TaSiC2 (R3m)

TaSiC2 was modelled from MoSiC2 (R3m; itself made from SiC by substitution) by replacing Mo by Ta.

How was it computed?
VASP relaxed the cell in PBEsol, with PBE PAW potentials (C, Si, Ta_pv), a 520 eV cutoff, Gaussian smearing of 0.1 eV. A copy was also relaxed with the machine-learned potential PET-OMat-S.

Computing times, on virtual CPUs of a shared server
Method | k-points | One run
PBEsol (VASP) | 13×13×13 | not given
MS2 (GPAW) | 13×13×13 | 6.5 min on 4 CPUs
PET-OMat-S | n/a | under 1 s on 1 CPU
One run is the wall time to compute the 4-atom cell from scratch, at fixed geometry with those k-points, plus any analysis of its bands, orbitals and charges, which differs between methods.

The density of states is a broadened average over interpolated bands, and can be 20% or more from the value at the Fermi level itself. The formation energy's elemental references include diamond-cubic C. The Fermi velocity is from interpolated bands, which at times puts it 10 to 20% too low.

Where are the atoms?
The crystal is trigonal (R3m). Its primitive cell in fractional coordinates:
a, b, c = 3.19, 3.19, 5.823 Å; α, β, γ = 105.9°, 105.9°, 60°
C 0.991 0.991 0.973
C 0.508 0.508 0.5239
Si 0.8734 0.8734 0.6201
Ta 0.3777 0.3777 0.133

What does the calculation predict?
Property | PBEsol | PET-OMat-S
Formation energy (eV/atom) | 0.091 | 0.064
Volume per atom (Å³) | 12.17 | 12.41
Bulk modulus (GPa) | n/a | 193
Density of states at E_F (states/eV per atom) | 0.39 | n/a
Mean Fermi velocity (10⁵ m/s) | 3.7 | n/a

It has no band gap in PBEsol.

What is known of its stability?
At 0 K, PET-OMat-S finds no imaginary vibration in a supercell of 16 atoms. In PBEsol it is unstable against its elements.